Relaxed structures: PbAs

The crystal structure of PbAs was changed from C2/m to rocksalt, P-3m1 or NiAs type. The composition was held, and the atoms and the lattice relaxed within each structure's symmetry.

PbAs (C2/m), relaxed in optPBE-vdW (VASP):
{"group": "C2/m", "cell": {"a": 16.877, "b": 4.399, "c": 10.418, "beta": 98.48}, "sites": [["As", "4i", 0.0647, 0, 0.574], ["As", "4i", 0.1247, 0.5, 0.9191], ["As", "4i", 0.1393, 0.5, 0.16], ["Pb", "4i", 0.0176, 0, 0.8306], ["Pb", "4i", 0.1526, 0.5, 0.4873], ["Pb", "4i", 0.2463, 0, 0.2287]]}

PbAs (P-3m1), unstable to distortion according to a learned potential, relaxed in r2SCAN+rVV10 (VASP):
{"group": "P-3m1", "cell": {"a": 4.244, "c": 7.615}, "sites": [["As", "2d", "1/3", "2/3", 0.3679], ["Pb", "2c", 0, 0, 0.2004]]}

PbAs (P-3m1), unstable to distortion according to a learned potential, relaxed in rev-vdW-DF2 (VASP):
{"group": "P-3m1", "cell": {"a": 4.265, "c": 7.681}, "sites": [["As", "2d", "1/3", "2/3", 0.3759], ["Pb", "2c", 0, 0, 0.2018]]}

PbAs (P-3m1), unstable to distortion according to a learned potential, relaxed in optPBE-vdW (VASP):
{"group": "P-3m1", "cell": {"a": 4.329, "c": 7.812}, "sites": [["As", "2d", "1/3", "2/3", 0.3702], ["Pb", "2c", 0, 0, 0.2016]]}

PbAs (P63/mmc), relaxed in r2SCAN+rVV10 (VASP):
{"group": "P6_3/mmc", "cell": {"a": 4.099, "c": 7.263}, "sites": [["As", "2c", "1/3", "2/3", 0.25], ["Pb", "2a", 0, 0, 0]]}

PbAs (P63/mmc), relaxed in rev-vdW-DF2 (VASP):
{"group": "P6_3/mmc", "cell": {"a": 4.124, "c": 7.35}, "sites": [["As", "2c", "1/3", "2/3", 0.25], ["Pb", "2a", 0, 0, 0]]}

PbAs (P63/mmc), relaxed in optPBE-vdW (VASP):
{"group": "P6_3/mmc", "cell": {"a": 4.186, "c": 7.422}, "sites": [["As", "2c", "1/3", "2/3", 0.25], ["Pb", "2a", 0, 0, 0]]}
